Relaxed structures: Tl2PdHg2Cl8

In Tl2PdHg2Cl8, every Tl atom was replaced by K, Ag, In or Cs. Each began in the structure of Tl2PdHg2Cl8, and the atoms and the lattice relaxed within its symmetry.

Tl2PdHg2Cl8 (C2/m), relaxed in r2SCAN+rVV10:
{"group": "C2/m", "cell": {"a": 11.287, "b": 6.632, "c": 9.571, "beta": 108.74}, "sites": [["Cl", "4i", 0.0849, 0, 0.6959], ["Cl", "4i", 0.1483, 0.5, 0.4932], ["Cl", "8j", 0.138, 0.2431, 0.1305], ["Hg", "4i", 0.134, 0, 0.4029], ["Pd", "2a", 0, 0, 0], ["Tl", "4i", 0.1017, 0.5, 0.8337]]}

Tl2PdHg2Cl8 (C2/m), relaxed in rVV10:
{"group": "C2/m", "cell": {"a": 11.387, "b": 6.684, "c": 9.693, "beta": 108.84}, "sites": [["Cl", "4i", 0.087, 0, 0.6963], ["Cl", "4i", 0.145, 0.5, 0.4925], ["Cl", "8j", 0.1389, 0.2448, 0.1319], ["Hg", "4i", 0.1345, 0, 0.4055], ["Pd", "2a", 0, 0, 0], ["Tl", "4i", 0.1029, 0.5, 0.8329]]}

K2PdHg2Cl8 (C2/m), relaxed in rVV10:
{"group": "C2/m", "cell": {"a": 11.227, "b": 6.646, "c": 9.595, "beta": 107.61}, "sites": [["Cl", "4i", 0.0884, 0, 0.6959], ["Cl", "4i", 0.1423, 0.5, 0.4983], ["Cl", "8j", 0.1388, 0.2464, 0.1317], ["Hg", "4i", 0.1351, 0, 0.4036], ["K", "4i", 0.102, 0.5, 0.8314], ["Pd", "2a", 0, 0, 0]]}

Ag2PdHg2Cl8 (C2/m), relaxed in rVV10:
{"group": "C2/m", "cell": {"a": 7.95, "b": 7.388, "c": 11.583, "beta": 96.04}, "sites": [["Ag", "4i", 0.0822, 0.5, 0.8875], ["Cl", "4i", 0.077, 0.5, 0.6453], ["Cl", "4i", 0.167, 0, 0.6321], ["Cl", "8j", 0.1282, 0.2229, 0.1242], ["Hg", "4i", 0.1278, 0, 0.3609], ["Pd", "2a", 0, 0, 0]]}

In2PdHg2Cl8 (C2/m), relaxed in rVV10:
{"group": "C2/m", "cell": {"a": 11.375, "b": 6.682, "c": 9.685, "beta": 108.9}, "sites": [["Cl", "4i", 0.0866, 0, 0.6972], ["Cl", "4i", 0.1448, 0.5, 0.4896], ["Cl", "8j", 0.1404, 0.2451, 0.1293], ["Hg", "4i", 0.1349, 0, 0.4064], ["In", "4i", 0.1038, 0.5, 0.8368], ["Pd", "2a", 0, 0, 0]]}

Cs2PdHg2Cl8 (C2/m), relaxed in rVV10:
{"group": "C2/m", "cell": {"a": 11.927, "b": 6.837, "c": 9.986, "beta": 111.35}, "sites": [["Cl", "4i", 0.085, 0, 0.6922], ["Cl", "4i", 0.1538, 0.5, 0.4909], ["Cl", "8j", 0.1293, 0.2407, 0.1433], ["Cs", "4i", 0.1095, 0.5, 0.8288], ["Hg", "4i", 0.1312, 0, 0.4039], ["Pd", "2a", 0, 0, 0]]}

Cs2PdHg2Cl8 (C2/m), held on the lattice of Tl2PdHg2Cl8, relaxed in r2SCAN+rVV10:
{"group": "C2/m", "cell": {"a": 11.287, "b": 6.632, "c": 9.572, "beta": 108.74}, "sites": [["Cl", "4i", 0.0898, 0, 0.6931], ["Cl", "4i", 0.1509, 0.5, 0.4869], ["Cl", "8j", 0.1313, 0.242, 0.1415], ["Cs", "4i", 0.107, 0.5, 0.8246], ["Hg", "4i", 0.1308, 0, 0.4031], ["Pd", "2a", 0, 0, 0]]}

Cs2PdHg2Cl8 (C2/m), held on the lattice of Tl2PdHg2Cl8, relaxed in rVV10:
{"group": "C2/m", "cell": {"a": 11.387, "b": 6.683, "c": 9.692, "beta": 108.83}, "sites": [["Cl", "4i", 0.0915, 0, 0.694], ["Cl", "4i", 0.1471, 0.5, 0.4872], ["Cl", "8j", 0.1325, 0.244, 0.142], ["Cs", "4i", 0.1071, 0.5, 0.8253], ["Hg", "4i", 0.1318, 0, 0.4055], ["Pd", "2a", 0, 0, 0]]}
